Computed properties of Au3Ag4Cu2Bi3 (P3m1)

This crystal was modelled from Au3Ag4Cu2Sn3 (P3m1; itself made from Ag3Sn by substitution) by replacing Sn by Bi.

How was it computed?
Structure relaxed by r2SCAN in our DFT code. Relaxed separately: the hybrid HSE06 (our DFT code), PBEsol (our DFT code) and the machine-learned potential PET-MAD-S 1.6.

Computing times, on virtual CPUs of a shared Intel Xeon server
Method | k-points | One run
r2SCAN (our DFT code) | 11×11×1 | 2.3 min on 1 CPU
r2SCAN (GPAW) | 11×11×1 | not given
PBEsol (our DFT code) | 11×11×1 | 1.9 min on 1 CPU
r2SCAN+D3(BJ) (our DFT code) | 11×11×1 | 1.7 min on 1 CPU
HSE06 (our DFT code) | 10×10×1 | 2.2 min on 8 CPUs
PET-MAD-S 1.6 | n/a | under 1 s on 1 CPU
One run is the wall time to compute the 12-atom cell from scratch, at fixed geometry with those k-points, plus any analysis of its bands, orbitals and charges, which differs between methods.

A machine-learned potential finds that this structure, once disturbed, distorts and gains at least 140 meV per atom. HSE06 tends to make a metal's bands too wide and its moments too large, so a GGA is often nearer to measurement. The density of states is a broadened average over interpolated bands, and can be 20% or more from the value at the Fermi level itself.

Where are the atoms?
The crystal is trigonal, P3m1 (No. 156), with a = 3.369 Å, c = 25.339 Å. Its sites are Cu 1a (0, 0, 0.4337), 1a (0, 0, 0.5681); Ag 1b (1/3, 2/3, 0.1745), 1a (0, 0, 0.0946), 1a (0, 0, 0.2544), 1a (0, 0, 0.7466); Bi 1b (1/3, 2/3, 0.9953), 1b (1/3, 2/3, 0.3539), 1b (1/3, 2/3, 0.6479); Au 1b (1/3, 2/3, 0.5009), 1b (1/3, 2/3, 0.8256), 1a (0, 0, 0.9045).

What does the calculation predict?
Formation energy (eV/atom): r2SCAN gives 0.230, HSE06 gives 0.171, PBEsol gives 0.217, PET-MAD-S 1.6 gives 0.249
Volume per atom (Å³): r2SCAN gives 20.76, HSE06 gives 20.81, PBEsol gives 19.69, PET-MAD-S 1.6 gives 20.65
Density of states within 0.4 eV of E_F (states/eV per atom): r2SCAN gives 0.27, HSE06 gives 0.23, PBEsol gives 0.31

It has no band gap in r2SCAN. It has none in HSE06 either. With 15×15×2 k-points in place of 11×11×1, r2SCAN gives a density of states within 0.4 eV of E_F of 0.32 states/eV per atom.

What is known of its stability?
In r2SCAN it is unstable against its elements.